Relaxed structures: Nb2CuCS2

In Nb2CuCS2, one Nb atom in 8 (3-fold site) was replaced by Sn, Ta or W. All runs used one cell of 24 atoms, in which the atoms and the lattice relaxed.

Nb2CuCS2 (P3m1), relaxed in r2SCAN+SOC:
{"group": "P3m1", "cell": {"a": 3.362, "c": 9.003}, "sites": [["C", "1c", "2/3", "1/3", 0.5474], ["Cu", "1b", "1/3", "2/3", 0.9996], ["Nb", "1a", 0, 0, 0.4213], ["Nb", "1b", "1/3", "2/3", 0.6687], ["S", "1a", 0, 0, 0.8612], ["S", "1b", "1/3", "2/3", 0.2419]]}

Nb2CuCS2 (P3m1), relaxed in HISS:
{"group": "P3m1", "cell": {"a": 3.336, "c": 9.038}, "sites": [["C", "1b", "1/3", "2/3", 0.5466], ["Cu", "1c", "2/3", "1/3", 0.0031], ["Nb", "1a", 0, 0, 0.4236], ["Nb", "1c", "2/3", "1/3", 0.6667], ["S", "1a", 0, 0, 0.8539], ["S", "1c", "2/3", "1/3", 0.2464]]}

Sn substituting for Nb (3-fold site) in Nb2CuCS2 (P3m1), 1 in 8, relaxed in r2SCAN:
{"group": "P3m1", "cell": {"a": 6.809, "c": 8.991}, "sites": [["C", "1b", "1/3", "2/3", 0.4531], ["C", "3d", 0.3274, 0.1637, 0.4526], ["Cu", "1a", 0, 0, 0.9952], ["Cu", "3d", 0.5031, 0.0062, 0.001], ["Nb", "1c", "2/3", "1/3", 0.5795], ["Nb", "3d", 0.1681, 0.3362, 0.5805], ["Nb", "3d", 0.5035, 0.007, 0.338], ["S", "1a", 0, 0, 0.7546], ["S", "1c", "2/3", "1/3", 0.144], ["S", "3d", 0.0006, 0.5003, 0.758], ["S", "3d", 0.1708, 0.3415, 0.1355], ["Sn", "1a", 0, 0, 0.3159]]}

Sn substituting for Nb (3-fold site) in Nb2CuCS2 (P3m1), 1 in 8, relaxed in PBEsol:
{"group": "P3m1", "cell": {"a": 6.731, "c": 8.949}, "sites": [["C", "1b", "1/3", "2/3", 0.4528], ["C", "3d", 0.3307, 0.1654, 0.453], ["Cu", "1a", 0, 0, 0.9966], ["Cu", "3d", 0.504, 0.0079, 0.0016], ["Nb", "1c", "2/3", "1/3", 0.5808], ["Nb", "3d", 0.1686, 0.3372, 0.5809], ["Nb", "3d", 0.502, 0.004, 0.3351], ["S", "1a", 0, 0, 0.7557], ["S", "1c", "2/3", "1/3", 0.1436], ["S", "3d", 0.0003, 0.5001, 0.7593], ["S", "3d", 0.1711, 0.3422, 0.1339], ["Sn", "1a", 0, 0, 0.3186]]}

Sn substituting for Nb (3-fold site) in Nb2CuCS2 (P3m1), 1 in 8, relaxed in r2SCAN+SOC:
{"group": "P3m1", "cell": {"a": 6.809, "c": 8.99}, "sites": [["C", "1b", "1/3", "2/3", 0.4532], ["C", "3d", 0.3274, 0.1637, 0.4525], ["Cu", "1a", 0, 0, 0.9952], ["Cu", "3d", 0.5032, 0.0065, 0.001], ["Nb", "1c", "2/3", "1/3", 0.5795], ["Nb", "3d", 0.168, 0.3361, 0.5805], ["Nb", "3d", 0.5035, 0.007, 0.338], ["S", "1a", 0, 0, 0.7546], ["S", "1c", "2/3", "1/3", 0.144], ["S", "3d", 0.0006, 0.5003, 0.758], ["S", "3d", 0.1708, 0.3416, 0.1355], ["Sn", "1a", 0, 0, 0.3159]]}

Sn substituting for Nb (3-fold site) in Nb2CuCS2 (P3m1), 1 in 8, relaxed in HSE06:
{"group": "P3m1", "cell": {"a": 6.763, "c": 9.057}, "sites": [["C", "1b", "1/3", "2/3", 0.4544], ["C", "3d", 0.3269, 0.1635, 0.4531], ["Cu", "1a", 0, 0, 0.9925], ["Cu", "3d", 0.5042, 0.0083, 0.9976], ["Nb", "1c", "2/3", "1/3", 0.5768], ["Nb", "3d", 0.1671, 0.3342, 0.5785], ["Nb", "3d", 0.5037, 0.0074, 0.3404], ["S", "1a", 0, 0, 0.7513], ["S", "1c", "2/3", "1/3", 0.1507], ["S", "3d", 0.0011, 0.5006, 0.7538], ["S", "3d", 0.1711, 0.3422, 0.1427], ["Sn", "1a", 0, 0, 0.3155]]}

Sn substituting for Nb (3-fold site) in Nb2CuCS2 (P3m1), 1 in 8, relaxed in HISS:
{"group": "P3m1", "cell": {"a": 6.749, "c": 9.037}, "sites": [["C", "1b", "1/3", "2/3", 0.4544], ["C", "3d", 0.3254, 0.1627, 0.4531], ["Cu", "1a", 0, 0, 0.9915], ["Cu", "3d", 0.504, 0.0081, 0.9969], ["Nb", "1c", "2/3", "1/3", 0.5752], ["Nb", "3d", 0.1671, 0.3343, 0.5783], ["Nb", "3d", 0.504, 0.0079, 0.3413], ["S", "1a", 0, 0, 0.7505], ["S", "1c", "2/3", "1/3", 0.1513], ["S", "3d", 0.0012, 0.5006, 0.753], ["S", "3d", 0.1704, 0.3408, 0.1443], ["Sn", "1a", 0, 0, 0.3154]]}

Ta substituting for Nb (3-fold site) in Nb2CuCS2 (P3m1), 1 in 8, relaxed in r2SCAN:
{"group": "P3m1", "cell": {"a": 6.72, "c": 9.002}, "sites": [["C", "1b", "1/3", "2/3", 0.4532], ["C", "3d", 0.3293, 0.1647, 0.4511], ["Cu", "1a", 0, 0, 0.9998], ["Cu", "3d", 0.501, 0.0021, 0.0004], ["Nb", "1c", "2/3", "1/3", 0.5769], ["Nb", "3d", 0.0003, 0.5002, 0.332], ["Nb", "3d", 0.1673, 0.3347, 0.5793], ["S", "1a", 0, 0, 0.7581], ["S", "1c", "2/3", "1/3", 0.1394], ["S", "3d", 0.1664, 0.3327, 0.1395], ["S", "3d", 0.5003, 0.0006, 0.7581], ["Ta", "1a", 0, 0, 0.3304]]}

Ta substituting for Nb (3-fold site) in Nb2CuCS2 (P3m1), 1 in 8, relaxed in PBEsol:
{"group": "P3m1", "cell": {"a": 6.634, "c": 8.98}, "sites": [["C", "1b", "1/3", "2/3", 0.4534], ["C", "3d", 0.3307, 0.1653, 0.4515], ["Cu", "1a", 0, 0, 0.0002], ["Cu", "3d", 0.501, 0.002, 0.0006], ["Nb", "1c", "2/3", "1/3", 0.578], ["Nb", "3d", 0.0006, 0.5003, 0.3303], ["Nb", "3d", 0.1671, 0.3342, 0.5798], ["S", "1a", 0, 0, 0.7593], ["S", "1c", "2/3", "1/3", 0.1389], ["S", "3d", 0.1665, 0.333, 0.1386], ["S", "3d", 0.5003, 0.0005, 0.7593], ["Ta", "1a", 0, 0, 0.3293]]}

Ta substituting for Nb (3-fold site) in Nb2CuCS2 (P3m1), 1 in 8, relaxed in r2SCAN+SOC:
{"group": "P3m1", "cell": {"a": 6.722, "c": 9.0}, "sites": [["C", "1b", "1/3", "2/3", 0.4532], ["C", "3d", 0.3293, 0.1646, 0.4512], ["Cu", "1a", 0, 0, 0.9997], ["Cu", "3d", 0.501, 0.0019, 0.0005], ["Nb", "1c", "2/3", "1/3", 0.5769], ["Nb", "3d", 0.0001, 0.5001, 0.332], ["Nb", "3d", 0.1673, 0.3347, 0.5792], ["S", "1a", 0, 0, 0.758], ["S", "1c", "2/3", "1/3", 0.1393], ["S", "3d", 0.1663, 0.3326, 0.1396], ["S", "3d", 0.5003, 0.0006, 0.7581], ["Ta", "1a", 0, 0, 0.3304]]}

Ta substituting for Nb (3-fold site) in Nb2CuCS2 (P3m1), 1 in 8, relaxed in HSE06:
{"group": "P3m1", "cell": {"a": 6.676, "c": 9.071}, "sites": [["C", "1b", "1/3", "2/3", 0.454], ["C", "3d", 0.3299, 0.165, 0.4521], ["Cu", "1a", 0, 0, 0.9966], ["Cu", "3d", 0.5018, 0.0035, 0.9974], ["Nb", "1c", "2/3", "1/3", 0.5751], ["Nb", "3d", 0.0007, 0.5003, 0.3337], ["Nb", "3d", 0.1674, 0.3348, 0.5778], ["S", "1a", 0, 0, 0.7543], ["S", "1c", "2/3", "1/3", 0.1461], ["S", "3d", 0.1666, 0.3331, 0.1453], ["S", "3d", 0.5003, 0.0007, 0.7544], ["Ta", "1a", 0, 0, 0.3313]]}

Ta substituting for Nb (3-fold site) in Nb2CuCS2 (P3m1), 1 in 8, relaxed in HISS:
{"group": "P3m1", "cell": {"a": 6.672, "c": 9.04}, "sites": [["C", "1b", "1/3", "2/3", 0.4543], ["C", "3d", 0.3291, 0.1646, 0.4523], ["Cu", "1a", 0, 0, 0.996], ["Cu", "3d", 0.5019, 0.0037, 0.9969], ["Nb", "1c", "2/3", "1/3", 0.574], ["Nb", "3d", 0.0006, 0.5003, 0.3344], ["Nb", "3d", 0.1675, 0.335, 0.5772], ["S", "1a", 0, 0, 0.7535], ["S", "1c", "2/3", "1/3", 0.1473], ["S", "3d", 0.1665, 0.3331, 0.1464], ["S", "3d", 0.5004, 0.0008, 0.7536], ["Ta", "1a", 0, 0, 0.3315]]}

W substituting for Nb (3-fold site) in Nb2CuCS2 (P3m1), 1 in 8, relaxed in r2SCAN:
{"group": "P3m1", "cell": {"a": 6.719, "c": 8.971}, "sites": [["C", "1b", "1/3", "2/3", 0.4523], ["C", "3d", 0.3313, 0.1657, 0.4498], ["Cu", "1a", 0, 0, 0.0001], ["Cu", "3d", 0.0027, 0.5013, 0.0011], ["Nb", "1c", "2/3", "1/3", 0.5775], ["Nb", "3d", 0.0009, 0.5005, 0.3304], ["Nb", "3d", 0.1669, 0.3337, 0.5773], ["S", "1a", 0, 0, 0.7575], ["S", "1c", "2/3", "1/3", 0.1371], ["S", "3d", 0.1646, 0.3292, 0.1409], ["S", "3d", 0.5003, 0.0005, 0.7577], ["W", "1a", 0, 0, 0.3431]]}

W substituting for Nb (3-fold site) in Nb2CuCS2 (P3m1), 1 in 8, relaxed in PBEsol:
{"group": "P3m1", "cell": {"a": 6.628, "c": 8.961}, "sites": [["C", "1b", "1/3", "2/3", 0.4521], ["C", "3d", 0.3315, 0.1658, 0.4503], ["Cu", "1a", 0, 0, 0.999], ["Cu", "3d", 0.0034, 0.5017, 0.0013], ["Nb", "1c", "2/3", "1/3", 0.578], ["Nb", "3d", 0.001, 0.5005, 0.3289], ["Nb", "3d", 0.1673, 0.3347, 0.5783], ["S", "1a", 0, 0, 0.758], ["S", "1c", "2/3", "1/3", 0.1367], ["S", "3d", 0.1643, 0.3286, 0.1404], ["S", "3d", 0.5003, 0.0006, 0.7591], ["W", "1a", 0, 0, 0.3404]]}

W substituting for Nb (3-fold site) in Nb2CuCS2 (P3m1), 1 in 8, relaxed in r2SCAN+SOC:
{"group": "P3m1", "cell": {"a": 6.721, "c": 8.97}, "sites": [["C", "1b", "1/3", "2/3", 0.452], ["C", "3d", 0.3313, 0.1656, 0.4499], ["Cu", "1a", 0, 0, 0], ["Cu", "3d", 0.0032, 0.5016, 0.0011], ["Nb", "1c", "2/3", "1/3", 0.5774], ["Nb", "3d", 0.0005, 0.5003, 0.3305], ["Nb", "3d", 0.1669, 0.3338, 0.5772], ["S", "1a", 0, 0, 0.7575], ["S", "1c", "2/3", "1/3", 0.1368], ["S", "3d", 0.1646, 0.3291, 0.141], ["S", "3d", 0.5002, 0.0005, 0.7577], ["W", "1a", 0, 0, 0.3431]]}

W substituting for Nb (3-fold site) in Nb2CuCS2 (P3m1), 1 in 8, relaxed in HSE06:
{"group": "P3m1", "cell": {"a": 6.674, "c": 9.039}, "sites": [["C", "1b", "1/3", "2/3", 0.4525], ["C", "3d", 0.3323, 0.1662, 0.451], ["Cu", "1a", 0, 0, 0.9954], ["Cu", "3d", 0.0026, 0.5013, 0.9984], ["Nb", "1c", "2/3", "1/3", 0.576], ["Nb", "3d", 0.001, 0.5005, 0.3319], ["Nb", "3d", 0.1671, 0.3343, 0.5753], ["S", "1a", 0, 0, 0.753], ["S", "1c", "2/3", "1/3", 0.1433], ["S", "3d", 0.1639, 0.3278, 0.1474], ["S", "3d", 0.5002, 0.0004, 0.7542], ["W", "1a", 0, 0, 0.344]]}

W substituting for Nb (3-fold site) in Nb2CuCS2 (P3m1), 1 in 8, relaxed in HISS:
{"group": "P3m1", "cell": {"a": 6.67, "c": 9.006}, "sites": [["C", "1b", "1/3", "2/3", 0.4527], ["C", "3d", 0.3327, 0.1663, 0.4513], ["Cu", "1a", 0, 0, 0.9953], ["Cu", "3d", 0.0016, 0.5008, 0.9978], ["Nb", "1c", "2/3", "1/3", 0.5756], ["Nb", "3d", 0.0007, 0.5004, 0.3326], ["Nb", "3d", 0.1665, 0.333, 0.5744], ["S", "1a", 0, 0, 0.7526], ["S", "1c", "2/3", "1/3", 0.1443], ["S", "3d", 0.1639, 0.3279, 0.1486], ["S", "3d", 0.5, 0.0001, 0.7533], ["W", "1a", 0, 0, 0.3444]]}
